Relaxed structures from a DFT study of Mg on Si's site in Si2ON2 (Cmc21)

They can include metastable forms and reference structures, such as a clean host or a free molecule. Learned potentials proposed many of the starting structures, and made any amorphous part.

A periodic cell (MgN32O16Si31, charge +3, net moment 1 μB), relaxed in HSE06:
80
Lattice="8.8846 -5.5009 0 -8.8846 -5.5009 0 0 -5.5009 -9.712" pbc="T T T"
Si -3.01 -12.938 -9.698
Si 1.593 -10.308 -9.699
Mg -0.069 -13.025 -9.593
Si 2.87 -7.61 -9.596
O -0.184 -14.906 -9.524
O 4.515 -12.644 -9.46
O -4.556 -12.478 -9.376
O 0.043 -10.017 -9.396
N -6.205 -9.176 -9.157
N 1.869 -11.931 -9.004
N -1.898 -11.774 -9.002
N 6.981 -11.635 -8.995
N -2.408 -8.933 -8.963
N 6.154 -8.947 -8.952
N 2.556 -9.125 -8.882
Si 1.566 -11.987 -7.257
Si -1.619 -11.877 -7.266
Si -5.944 -9.235 -7.309
Si -2.781 -9.082 -7.293
Si 5.979 -9.127 -7.256
O 0.059 -6.72 -7.261
Si -1.535 -6.321 -7.341
O -0.03 -12.327 -7.236
Si 2.898 -9.264 -7.183
Si 1.627 -6.506 -7.248
O -4.368 -9.43 -7.131
O 4.449 -9.547 -6.892
N -6.828 -10.49 -6.576
N -2.554 -13.092 -6.519
N 1.941 -10.505 -6.48
N -1.891 -10.353 -6.536
N 6.996 -10.335 -6.55
N -6.413 -7.743 -6.543
N 2.494 -7.74 -6.477
N -2.412 -7.58 -6.545
Si -2.83 -7.436 -4.881
Si -1.532 -4.695 -4.876
Si 1.604 -4.742 -4.883
Si 1.576 -10.285 -4.795
Si -1.561 -10.192 -4.843
Si -5.984 -7.493 -4.838
Si 2.884 -7.506 -4.81
Si 6.021 -7.445 -4.829
O -4.419 -7.127 -4.689
O 0.05 -4.385 -4.69
O 0.023 -9.91 -4.586
O 4.437 -7.16 -4.546
N -1.927 -11.701 -4.097
N -6.379 -8.997 -4.087
N 2.513 -9.03 -4.061
N 6.448 -8.954 -4.107
N -2.496 -8.943 -4.106
N 1.894 -6.268 -4.11
N -1.886 -6.211 -4.093
N 2.014 -11.743 -3.966
Si -2.914 -9.08 -2.44
Si 3.018 -9.069 -2.445
Si -1.596 -6.355 -2.415
Si 1.559 -6.382 -2.44
Si 7.32 -6.271 -2.415
Si -2.755 -3.573 -2.435
Si 2.829 -3.627 -2.404
Si -7.28 -6.358 -2.289
O 4.552 -9.395 -2.153
O -4.489 -9.34 -2.152
O 0.03 -11.911 -2.088
O -0.005 -6.76 -1.978
N -2.039 -10.312 -1.671
N 2.536 -7.603 -1.709
N 6.488 -7.58 -1.674
N 1.943 -4.899 -1.655
N -1.86 -4.828 -1.673
N -2.561 -7.56 -1.648
N -6.5 -7.66 -1.515
N 2.244 -10.324 -1.402
Si 3.007 -7.492 -0.09
N -6.6 -4.744 -0.101
Si -1.545 -4.693 -0.001
Si 7.27 -4.572 -0.011
Si -2.765 -1.914 -0.014

A periodic cell (MgN32O16Si31, charge +4), relaxed in DD-RSH-CAM:
80
Lattice="8.8846 -5.5009 0 -8.8846 -5.5009 0 0 -5.5009 -9.712" pbc="T T T"
Mg -0.018 -13.089 -9.708
Si -1.503 -10.167 -9.686
Si 7.229 -10.095 -9.674
Si -2.779 -7.436 -9.695
O -0.232 -14.932 -9.578
Si -2.881 -12.902 -9.642
O 4.5 -12.699 -9.498
O -4.469 -12.547 -9.539
O 0.088 -9.973 -9.454
N -6.24 -9.179 -9.184
N 1.851 -11.947 -9.048
N 2.686 -9.184 -9.017
N -1.827 -11.741 -8.947
N 6.913 -11.639 -8.931
N -2.386 -8.934 -8.913
N 6.187 -8.922 -8.9
Si 1.577 -11.95 -7.288
Si -5.973 -9.216 -7.34
Si 2.913 -9.226 -7.285
Si -2.828 -9.096 -7.263
Si -1.639 -6.326 -7.282
O 0.003 -12.232 -7.15
Si -1.573 -11.846 -7.21
O -4.414 -9.432 -7.159
Si 5.989 -9.087 -7.211
O -0.03 -6.706 -7.2
O 4.441 -9.407 -6.899
Si 1.46 -6.475 -6.915
N -6.895 -10.44 -6.564
N -6.417 -7.718 -6.569
N -2.48 -13.085 -6.479
N 1.969 -10.457 -6.537
N -1.959 -10.349 -6.477
N 6.936 -10.341 -6.495
N 2.461 -7.721 -6.526
N -2.472 -7.6 -6.484
Si -6.008 -7.457 -4.869
Si 1.586 -4.732 -4.877
Si 1.54 -10.27 -4.842
Si -1.603 -10.188 -4.795
Si 2.918 -7.55 -4.842
Si -2.884 -7.44 -4.825
Si 6.047 -7.449 -4.806
Si -1.553 -4.7 -4.835
O 0.039 -4.455 -4.651
O -0.013 -9.905 -4.636
O 4.452 -7.215 -4.599
O -4.458 -7.137 -4.649
N -6.345 -9.014 -4.152
N 1.915 -6.287 -4.173
N 2.489 -9.036 -4.082
N 6.486 -8.939 -4.064
N -1.934 -6.211 -4.058
N -1.97 -11.684 -4.043
N 1.964 -11.734 -4.002
N -2.575 -8.951 -4.016
Si 3.017 -9.088 -2.464
Si 1.564 -6.421 -2.497
Si 2.708 -3.626 -2.499
Si -1.572 -6.334 -2.4
Si 7.288 -6.268 -2.374
Si -2.751 -3.573 -2.403
Si -2.909 -9.042 -2.336
Si -7.319 -6.331 -2.297
O 4.552 -9.35 -2.196
O 0 -11.807 -2.102
O 0.014 -6.738 -2.031
O -4.609 -9.047 -1.791
N 2.519 -7.624 -1.737
N 1.955 -4.936 -1.728
N -2.174 -10.351 -1.599
N -6.569 -7.693 -1.624
N -2.437 -7.573 -1.581
N 6.522 -7.6 -1.625
N -1.878 -4.837 -1.633
N 2.26 -10.335 -1.409
Si 3.42 -2.62 -0.42
Si 2.997 -7.517 -0.119
N -6.622 -4.747 -0.118
Si 1.609 -4.825 -0.041

A periodic cell (MgN32O16Si31, charge +2), relaxed in DD-RSH-CAM:
80
Lattice="8.8846 -5.5009 0 -8.8846 -5.5009 0 0 -5.5009 -9.712" pbc="T T T"
Si -3.061 -12.953 -9.691
Si 1.612 -10.311 -9.68
Si -1.549 -10.216 -9.707
O -0.246 -14.855 -9.576
Mg -0.079 -13 -9.598
O 4.544 -12.668 -9.515
O -4.593 -12.545 -9.416
O 0.039 -10.109 -9.442
Si 2.73 -7.52 -9.442
N -6.201 -9.14 -9.175
N 1.899 -11.937 -8.991
N -1.946 -11.78 -8.987
N 6.984 -11.629 -8.978
N -2.364 -8.928 -8.951
N 2.536 -9.154 -8.856
N 6.141 -8.951 -8.932
Si 1.688 -6.553 -7.411
O -0.034 -12.275 -7.267
Si 1.569 -11.996 -7.253
Si -1.629 -11.88 -7.266
Si -5.946 -9.243 -7.316
Si -2.775 -9.068 -7.293
Si -1.488 -6.315 -7.329
O -4.364 -9.35 -7.178
Si 2.88 -9.27 -7.176
Si 5.959 -9.132 -7.244
O 0.089 -6.634 -7.243
O 4.435 -9.506 -6.886
N -6.77 -10.53 -6.597
N -2.524 -13.109 -6.505
N 1.974 -10.542 -6.453
N -1.935 -10.365 -6.525
N 6.959 -10.347 -6.536
N -6.45 -7.767 -6.527
N 2.436 -7.779 -6.453
N -2.37 -7.585 -6.532
Si -2.83 -7.448 -4.881
Si 1.624 -4.782 -4.916
Si -1.524 -4.712 -4.877
Si 1.581 -10.312 -4.782
Si -1.569 -10.211 -4.84
Si -5.998 -7.523 -4.824
Si 2.859 -7.537 -4.829
Si 6.015 -7.466 -4.826
O -4.424 -7.211 -4.726
O 0.061 -4.482 -4.737
O 0.017 -9.995 -4.629
O 4.428 -7.254 -4.586
N -1.978 -11.698 -4.079
N -6.434 -9.002 -4.062
N 6.501 -8.951 -4.09
N -2.462 -8.94 -4.092
N 1.94 -6.27 -4.094
N -1.929 -6.207 -4.076
N 2.472 -9.036 -4.038
N 2.045 -11.75 -3.939
Si -2.932 -9.067 -2.437
Si 3.017 -9.04 -2.444
Si -1.598 -6.358 -2.406
Si 1.574 -6.357 -2.438
Si 7.312 -6.255 -2.408
Si -2.741 -3.566 -2.429
Si 2.795 -3.576 -2.362
Si -7.282 -6.34 -2.259
O 4.56 -9.309 -2.199
O -4.51 -9.239 -2.201
O 0.024 -11.808 -2.138
O 0.001 -6.712 -2.005
N -2.11 -10.324 -1.653
N 2.531 -7.583 -1.703
N 6.549 -7.593 -1.657
N -1.903 -4.845 -1.657
N -2.528 -7.576 -1.624
N 1.97 -4.896 -1.634
N 2.26 -10.28 -1.409
N -6.576 -7.643 -1.442
Si 3.026 -7.479 -0.095
N -6.611 -4.679 -0.124
Si 7.234 -4.561 -0.005
Si -2.737 -1.915 -0.007

A periodic cell (MgN32O16Si31, net moment 2 μB), relaxed in DD-RSH-CAM:
80
Lattice="8.8846 -5.5009 0 -8.8846 -5.5009 0 0 -5.5009 -9.712" pbc="T T T"
Mg 1.404 -15.483 -9.692
Si -2.936 -12.908 -9.704
Si 2.949 -12.947 -9.704
O 4.5 -12.523 -9.652
Si -1.577 -10.193 -9.688
Si 1.577 -10.241 -9.708
Si 7.152 -10.118 -9.669
O -4.512 -12.531 -9.553
O 0.007 -9.947 -9.484
O -0.303 -15.134 -9.346
N 1.995 -11.713 -8.952
N 2.491 -8.982 -8.957
N -2.006 -11.685 -8.931
N 6.879 -11.665 -8.935
N -6.134 -8.876 -8.902
N -2.464 -8.923 -8.933
N 6.129 -8.926 -8.946
N 1.949 -6.299 -8.913
Si 1.581 -11.869 -7.296
Si -1.564 -11.834 -7.278
Si -5.912 -9.064 -7.288
Si -2.819 -9.067 -7.254
Si 2.836 -9.099 -7.269
Si 5.945 -9.058 -7.258
Si -1.586 -6.289 -7.294
Si 1.573 -6.33 -7.215
O 0.005 -12.138 -7.097
O -0.002 -6.558 -7.094
O 4.389 -9.339 -6.95
O -4.362 -9.351 -6.919
N -2.477 -13.07 -6.51
N 2.487 -13.095 -6.517
N 1.94 -10.352 -6.532
N -6.837 -10.345 -6.528
N -1.91 -10.325 -6.51
N 6.872 -10.312 -6.519
N -2.421 -7.567 -6.503
N 2.44 -7.604 -6.502
Si 1.584 -10.213 -4.868
Si -5.998 -7.466 -4.881
Si -2.851 -7.428 -4.851
Si 2.886 -7.442 -4.864
Si -1.57 -4.683 -4.868
Si 1.595 -4.701 -4.877
Si -1.552 -10.178 -4.841
Si 6.039 -7.427 -4.844
O 0.016 -4.45 -4.702
O 0.024 -9.917 -4.602
O -4.432 -7.182 -4.636
O 4.457 -7.181 -4.632
N -1.973 -11.666 -4.077
N 1.952 -11.74 -4.15
N -6.428 -8.945 -4.098
N -2.442 -8.918 -4.081
N 2.499 -8.947 -4.123
N 6.472 -8.913 -4.082
N -1.984 -6.163 -4.079
N 1.99 -6.195 -4.095
Si 2.964 -9.031 -2.491
Si -7.314 -6.393 -2.507
Si -2.887 -9.062 -2.428
Si 1.572 -6.356 -2.433
Si -1.58 -6.333 -2.417
Si 7.293 -6.282 -2.407
Si -2.792 -3.569 -2.422
Si 2.846 -3.613 -2.448
O 0.008 -11.956 -2.207
O -4.467 -9.314 -2.238
O 4.507 -9.327 -2.231
O -0.004 -6.622 -2.238
N 2.096 -10.382 -1.823
N -6.471 -7.618 -1.674
N 2.464 -7.616 -1.673
N 6.509 -7.598 -1.651
N 1.967 -4.858 -1.667
N -2.073 -10.333 -1.641
N -2.496 -7.569 -1.65
N -1.951 -4.838 -1.644
Si 2.867 -2.016 -0.028
Si -2.84 -1.921 -0.004

A periodic cell (MgN32O16Si31, charge -1, net moment 1 μB), relaxed in DD-RSH-CAM:
80
Lattice="8.8846 -5.5009 0 -8.8846 -5.5009 0 0 -5.5009 -9.712" pbc="T T T"
Si -2.949 -12.922 -9.708
Si 2.956 -12.945 -9.697
Si -1.573 -10.196 -9.688
Si 1.594 -10.229 -9.702
Si 7.195 -10.112 -9.671
Si 2.807 -7.458 -9.685
Si -2.825 -7.408 -9.707
O -4.507 -12.573 -9.585
O 4.513 -12.509 -9.638
Mg -7.433 -10.092 -9.631
O 0.011 -9.952 -9.487
O -0.263 -15.091 -9.411
N 1.99 -11.717 -8.958
N 2.536 -9.013 -8.96
N -2.01 -11.689 -8.935
N 6.924 -11.663 -8.928
N -6.128 -8.87 -8.905
N -2.462 -8.92 -8.933
N 6.155 -8.936 -8.941
N 1.874 -6.356 -8.915
Si 1.588 -11.882 -7.301
Si -1.564 -11.84 -7.284
Si -5.922 -9.084 -7.291
Si -2.826 -9.067 -7.254
Si 2.84 -9.101 -7.276
Si 5.945 -9.065 -7.259
Si -1.559 -6.289 -7.274
Si 1.572 -6.347 -7.302
O 0.006 -12.141 -7.098
O -0.007 -6.533 -6.967
O -4.365 -9.359 -6.917
O 4.396 -9.341 -6.934
N -2.476 -13.073 -6.509
N 2.488 -13.106 -6.51
N -6.845 -10.353 -6.535
N 1.952 -10.37 -6.535
N -1.91 -10.327 -6.518
N 6.867 -10.312 -6.51
N -2.435 -7.565 -6.507
N 2.422 -7.622 -6.503
Si 1.588 -10.223 -4.874
Si -6.005 -7.479 -4.873
Si 2.864 -7.452 -4.877
Si -2.855 -7.431 -4.853
Si -1.566 -4.684 -4.864
Si 1.596 -4.713 -4.893
Si -1.553 -10.184 -4.848
Si 6.023 -7.432 -4.847
O 0.016 -4.444 -4.684
O 0.022 -9.934 -4.61
O -4.434 -7.192 -4.633
O 4.442 -7.192 -4.641
N -1.988 -11.668 -4.081
N 1.961 -11.739 -4.143
N -6.427 -8.958 -4.095
N 2.49 -8.956 -4.117
N -2.434 -8.92 -4.084
N 6.465 -8.916 -4.079
N -1.987 -6.166 -4.077
N 1.985 -6.201 -4.095
Si 2.951 -9.035 -2.479
Si -7.309 -6.397 -2.49
Si -2.881 -9.068 -2.429
Si -1.572 -6.338 -2.417
Si 1.584 -6.349 -2.432
Si 7.293 -6.289 -2.413
Si -2.799 -3.571 -2.418
Si 2.849 -3.599 -2.436
O -4.459 -9.327 -2.258
O 0.001 -11.98 -2.242
O 4.501 -9.338 -2.231
O 0.005 -6.619 -2.24
N 2.081 -10.377 -1.818
N -6.458 -7.614 -1.67
N -2.481 -7.579 -1.653
N 2.483 -7.603 -1.672
N 1.972 -4.857 -1.664
N -2.061 -10.339 -1.642
N 6.503 -7.6 -1.648
N -1.951 -4.841 -1.645

A periodic cell (MgN32O16Si31, charge -2), relaxed in DD-RSH-CAM:
80
Lattice="8.8846 -5.5009 0 -8.8846 -5.5009 0 0 -5.5009 -9.712" pbc="T T T"
Si -2.954 -12.919 -9.708
Si 2.942 -12.945 -9.708
Si -1.578 -10.188 -9.695
Si 1.596 -10.22 -9.706
Si 7.221 -10.114 -9.661
Si -2.84 -7.404 -9.709
Si 2.797 -7.442 -9.705
O -4.507 -12.575 -9.567
O 4.503 -12.499 -9.613
O 0.006 -9.948 -9.497
O -0.245 -15.113 -9.328
N 1.988 -11.706 -8.955
N 2.529 -9.002 -8.961
N -2.011 -11.682 -8.939
N 6.915 -11.666 -8.924
N -6.143 -8.859 -8.901
N -2.466 -8.917 -8.932
N 6.166 -8.934 -8.946
N 1.865 -6.352 -8.914
Si 1.594 -11.865 -7.296
Si -1.563 -11.831 -7.288
Si -5.939 -9.074 -7.294
Si -2.835 -9.062 -7.255
Si 2.832 -9.085 -7.276
Si 5.947 -9.056 -7.264
Si -1.56 -6.284 -7.273
Si 1.571 -6.334 -7.307
O 0.006 -12.122 -7.103
O -0.01 -6.527 -6.955
O -4.374 -9.347 -6.918
O 4.396 -9.326 -6.949
N -2.465 -13.069 -6.512
N 2.481 -13.099 -6.507
N 1.956 -10.358 -6.53
N -6.848 -10.346 -6.529
N -1.922 -10.324 -6.517
N 6.859 -10.307 -6.508
N -2.433 -7.563 -6.505
N 2.426 -7.604 -6.507
Si 1.607 -10.213 -4.85
Si -6.018 -7.471 -4.864
Si 2.875 -7.452 -4.876
Si -2.857 -7.433 -4.851
Si -1.571 -4.676 -4.862
Si 1.597 -4.713 -4.887
Si -1.543 -10.18 -4.847
Si 6.029 -7.418 -4.848
O 4.454 -7.153 -4.665
O 0.012 -4.445 -4.686
O 0.027 -9.921 -4.636
O -4.434 -7.201 -4.64
N -1.981 -11.659 -4.079
N 1.957 -11.74 -4.147
N -6.421 -8.962 -4.096
N -2.427 -8.917 -4.08
N 2.521 -8.944 -4.137
N 6.465 -8.904 -4.082
N -1.996 -6.16 -4.077
N 1.988 -6.2 -4.095
Si 2.879 -9.105 -2.452
Si -7.289 -6.314 -2.458
Si -2.872 -9.076 -2.423
Si 1.593 -6.355 -2.429
Si -1.578 -6.327 -2.416
Si 7.327 -6.304 -2.41
Si -2.835 -3.556 -2.42
Si 2.847 -3.585 -2.43
O 0.004 -12.099 -2.264
O -4.45 -9.338 -2.257
O 4.483 -9.296 -2.251
O 0 -6.594 -2.245
N 2.001 -10.348 -1.861
N -6.457 -7.617 -1.676
N -2.48 -7.577 -1.652
N 2.486 -7.594 -1.673
N 1.978 -4.857 -1.665
N -2.025 -10.337 -1.64
N 6.483 -7.587 -1.647
N -1.97 -4.83 -1.648
Mg -7.414 -4.594 -0.005

A periodic cell (MgN32O16Si31, charge -1, net moment 1 μB), relaxed in DD-RSH-CAM:
80
Lattice="8.8846 -5.5009 0 -8.8846 -5.5009 0 0 -5.5009 -9.712" pbc="T T T"
Si -2.932 -12.91 -9.705
Si 2.938 -12.945 -9.708
Si -1.585 -10.185 -9.698
Si 7.184 -10.127 -9.663
O 4.492 -12.509 -9.617
O -4.503 -12.54 -9.54
O -0.001 -9.939 -9.493
O -0.278 -15.168 -9.278
N 1.988 -11.702 -8.951
N 2.487 -8.973 -8.956
N 6.149 -8.93 -8.952
N -2.004 -11.679 -8.936
N 6.883 -11.674 -8.932
N -6.154 -8.869 -8.896
N -2.475 -8.921 -8.933
N 1.95 -6.295 -8.91
Si 1.587 -11.859 -7.291
Si -1.563 -11.83 -7.282
Si -5.93 -9.053 -7.286
Si -2.829 -9.063 -7.253
Si 2.834 -9.088 -7.267
Si 5.953 -9.056 -7.264
Si -1.578 -6.289 -7.291
Si 1.58 -6.324 -7.217
O 0.005 -12.125 -7.1
O 0.003 -6.56 -7.083
O 4.395 -9.329 -6.963
O -4.373 -9.339 -6.916
N -2.467 -13.07 -6.513
N 2.482 -13.09 -6.506
N -6.837 -10.342 -6.521
N -1.92 -10.324 -6.514
N 1.946 -10.346 -6.533
N 6.871 -10.312 -6.517
N -2.418 -7.566 -6.502
N 2.449 -7.593 -6.499
Si 1.599 -10.208 -4.851
Si -6.012 -7.459 -4.865
Si 2.897 -7.453 -4.852
Si -1.57 -4.679 -4.865
Si 1.603 -4.705 -4.867
Si -1.544 -10.177 -4.844
Si -2.854 -7.43 -4.849
Si 6.044 -7.418 -4.846
O 4.468 -7.151 -4.655
O 0.018 -4.456 -4.703
O 0.026 -9.908 -4.628
O -4.433 -7.19 -4.643
N -1.966 -11.661 -4.078
N 1.949 -11.738 -4.149
N -6.415 -8.954 -4.097
N -2.436 -8.918 -4.08
N 2.526 -8.948 -4.138
N 6.473 -8.907 -4.086
N -1.989 -6.16 -4.079
N 1.991 -6.2 -4.093
Si 2.892 -9.11 -2.456
Si -7.295 -6.312 -2.469
Si -2.874 -9.072 -2.424
Si 1.587 -6.366 -2.426
Si -1.579 -6.326 -2.418
Si 7.325 -6.305 -2.408
Si -2.828 -3.559 -2.426
Si 2.846 -3.603 -2.439
O 4.489 -9.299 -2.253
O 0.008 -12.092 -2.232
O -4.456 -9.328 -2.238
O -0.003 -6.604 -2.241
N 2.022 -10.361 -1.856
N -6.466 -7.627 -1.675
N -2.488 -7.572 -1.65
N 2.471 -7.61 -1.666
N 6.481 -7.59 -1.652
N 1.974 -4.862 -1.664
N -1.965 -4.831 -1.651
N -2.026 -10.333 -1.644
Mg 1.42 -9.986 -0.065
Si 1.577 -4.73 0.001
Si 2.867 -2.003 -0.043
Si -2.854 -1.916 -0.007

A periodic cell (MgN32O16Si31, charge +1, net moment 1 μB), relaxed in DD-RSH-CAM:
80
Lattice="8.8846 -5.5009 0 -8.8846 -5.5009 0 0 -5.5009 -9.712" pbc="T T T"
Si -2.937 -12.909 -9.701
Si -1.568 -10.207 -9.694
Si 7.161 -10.103 -9.662
O 4.516 -12.626 -9.616
O -4.515 -12.532 -9.547
O 0.013 -9.965 -9.478
O -0.289 -15.11 -9.339
N 1.994 -11.727 -8.952
N 2.5 -9.002 -8.956
N 2.658 -14.345 -8.879
N -2.011 -11.684 -8.928
N 6.887 -11.658 -8.932
N -2.428 -8.925 -8.936
N 6.135 -8.923 -8.94
N 1.957 -6.322 -8.904
Si 1.571 -11.862 -7.285
Si -1.571 -11.839 -7.276
Si -2.795 -9.072 -7.267
Si 2.848 -9.107 -7.265
Si 5.949 -9.057 -7.253
Si -1.592 -6.288 -7.285
Si -5.926 -9.081 -7.192
Si 1.565 -6.356 -7.207
O 0.004 -12.141 -7.104
O -0.006 -6.568 -7.088
O -4.372 -9.379 -7.047
O 4.395 -9.351 -6.951
N -2.478 -13.07 -6.502
N 2.476 -13.105 -6.511
N -6.854 -10.356 -6.52
N 1.945 -10.36 -6.534
N -1.917 -10.33 -6.506
N 6.873 -10.312 -6.515
N -2.439 -7.571 -6.511
N 2.451 -7.609 -6.501
Si 1.581 -10.208 -4.87
Si -6.005 -7.463 -4.863
Si -2.855 -7.432 -4.852
Si 2.9 -7.448 -4.864
Si -1.582 -4.687 -4.863
Si 1.575 -4.71 -4.857
Si -1.55 -10.173 -4.838
Si 6.045 -7.424 -4.836
O 0.006 -4.452 -4.688
O 0.027 -9.903 -4.606
O -4.44 -7.189 -4.65
O 4.462 -7.171 -4.62
N 1.94 -11.74 -4.151
N -1.955 -11.665 -4.073
N -6.426 -8.955 -4.102
N 2.514 -8.955 -4.126
N -2.451 -8.92 -4.082
N 6.468 -8.914 -4.079
N -1.993 -6.169 -4.079
N 1.984 -6.208 -4.103
Si 2.99 -9.037 -2.506
Si -7.303 -6.402 -2.506
Si -2.887 -9.063 -2.426
Si 1.555 -6.363 -2.449
Si -1.586 -6.34 -2.42
Si 7.308 -6.268 -2.403
Si -2.771 -3.565 -2.419
Si 2.852 -3.63 -2.45
O 0.026 -11.916 -2.176
O -4.466 -9.329 -2.233
O 4.524 -9.309 -2.197
O -0.009 -6.64 -2.239
N 2.151 -10.398 -1.83
N -6.473 -7.636 -1.675
N 2.47 -7.618 -1.68
N 6.532 -7.592 -1.65
N 1.975 -4.881 -1.665
N -2.063 -10.324 -1.634
N -2.505 -7.569 -1.648
N -1.939 -4.841 -1.647
Mg 1.361 -10.086 -0.043
Si 2.961 -7.364 -0.047
Si 1.572 -4.737 -0.003
Si 2.877 -2.041 -0.031
Si -2.789 -1.931 -0.005

A periodic cell (MgN32O16Si31, charge +3, net moment 1 μB), relaxed in DD-RSH-CAM:
80
Lattice="8.8846 -5.5009 0 -8.8846 -5.5009 0 0 -5.5009 -9.712" pbc="T T T"
Si -3.003 -12.952 -9.692
Si 1.593 -10.317 -9.705
Si -1.549 -10.209 -9.709
Mg -0.067 -13.027 -9.59
Si 2.877 -7.643 -9.62
O -0.225 -14.884 -9.547
O 4.532 -12.685 -9.508
O -4.556 -12.535 -9.414
O 0.04 -10.076 -9.446
N -6.209 -9.162 -9.169
N 1.899 -11.925 -9.001
N -1.919 -11.777 -8.985
N 6.966 -11.635 -8.974
N 2.523 -9.123 -8.879
N -2.376 -8.935 -8.947
N 6.159 -8.949 -8.934
O -0.02 -12.272 -7.261
Si 1.574 -11.978 -7.261
Si -1.613 -11.874 -7.259
Si -5.942 -9.225 -7.314
Si -2.782 -9.081 -7.288
Si -1.55 -6.315 -7.323
O -4.37 -9.384 -7.162
Si 2.881 -9.247 -7.186
Si 5.971 -9.117 -7.245
O 0.049 -6.647 -7.242
Si 1.607 -6.49 -7.207
O 4.431 -9.464 -6.913
N -6.806 -10.483 -6.564
N -2.511 -13.103 -6.503
N 1.97 -10.509 -6.474
N -1.925 -10.364 -6.521
N 6.944 -10.347 -6.527
N -6.433 -7.744 -6.539
N 2.446 -7.744 -6.461
N -2.395 -7.592 -6.528
Si -2.829 -7.453 -4.87
Si 1.604 -4.75 -4.879
Si -1.541 -4.71 -4.866
Si 1.581 -10.293 -4.795
Si -1.56 -10.21 -4.837
Si -5.986 -7.503 -4.837
Si 2.885 -7.519 -4.809
Si 6.032 -7.459 -4.823
O -4.419 -7.203 -4.708
O 0.045 -4.466 -4.716
O 0.024 -9.975 -4.628
O 4.443 -7.224 -4.59
N -1.955 -11.701 -4.076
N -6.417 -8.992 -4.08
N 6.485 -8.951 -4.088
N -2.459 -8.945 -4.089
N 1.934 -6.261 -4.099
N -1.924 -6.211 -4.075
N 2.046 -11.736 -3.961
N 2.485 -9.024 -4.049
Si -2.906 -9.081 -2.434
Si 3.016 -9.051 -2.443
Si -1.594 -6.356 -2.407
Si 1.565 -6.372 -2.44
Si 7.326 -6.268 -2.404
Si -2.748 -3.568 -2.426
Si 2.828 -3.619 -2.411
Si -7.275 -6.338 -2.289
O -4.489 -9.275 -2.189
O 4.554 -9.318 -2.189
O 0.04 -11.854 -2.126
O 0.001 -6.715 -2.001
N -2.075 -10.329 -1.65
N 2.521 -7.597 -1.704
N 6.543 -7.595 -1.654
N 1.974 -4.9 -1.651
N -1.904 -4.847 -1.656
N -2.517 -7.582 -1.626
N -6.519 -7.658 -1.521
N 2.267 -10.306 -1.402
Si 3.019 -7.489 -0.098
N -6.59 -4.715 -0.115
Si 7.251 -4.574 0.001
Si -2.748 -1.924 -0.008
